Crystal record: ZrPb4Ge5 (I-4)

This crystal was modelled from SnSi4Ge5 (I-4; itself made from SiGe by substitution) by replacing Si by Pb, then replacing Sn by Zr.

VASP relaxed the cell in r2SCAN, with PBE PAW potentials (Ge_d, Zr_sv, Pb_d), a 500 eV cutoff, Gaussian smearing of 0.1 eV. That geometry also served for the hybrid HSE06 (VASP).

Computing times, on virtual CPUs of a shared Intel Xeon server
Method | k-points | One run
r2SCAN (VASP) | 5×5×5 | not given
r2SCAN (GPAW) | 5×5×5 | 11 min on 8 CPUs
LAK (VASP) | 5×5×5 | not given
HSE06 (VASP) | 3×3×3 | not given
One run is the wall time to compute the 10-atom cell from scratch, at fixed geometry with those k-points, plus any analysis of its bands, orbitals and charges, which differs between methods.

Spin-orbit coupling is left out of the properties listed below, though the crystal holds Pb.

The crystal is tetragonal (I-4). Its primitive cell in JSON:
{"lattice_angstrom": [[-3.156, -4.9901, -4.9901], [-3.156, 4.9901, 4.9901], [3.156, 4.9901, -4.9901]], "species": ["Pb", "Pb", "Pb", "Pb", "Ge", "Ge", "Ge", "Ge", "Ge", "Zr"], "fractional": [[0.1966, 0.5959, 0.8005], [0.6039, 0.8034, 0.3992], [0.4041, 0.2046, 0.6008], [0.7954, 0.3961, 0.1995], [0.6566, 0.9502, 0.0956], [0.0498, 0.1454, 0.7064], [0.439, 0.3434, 0.2936], [0.8546, 0.561, 0.9044], [0.25, 0.75, 0.5], [0.0, 0.0, 0.0]]}

Property | Method and value
Band gap (eV) | r2SCAN gives 0.36, HSE06 gives 0.60
Formation energy (eV/atom) | r2SCAN gives 0.259
Volume per atom (Å³) | r2SCAN gives 31.43
Harmonic-mean electron mass (m_e) | r2SCAN gives 0.410

In r2SCAN the gap is direct; the valence edge is mainly Ge p and Pb p. LAK in the program VASP disagrees on the volume per atom, giving 33.91 Å³.

At 0 K, the machine-learned potential PET-OMat-S finds no imaginary vibration in a supercell of 80 atoms. In r2SCAN it is unstable against its elements.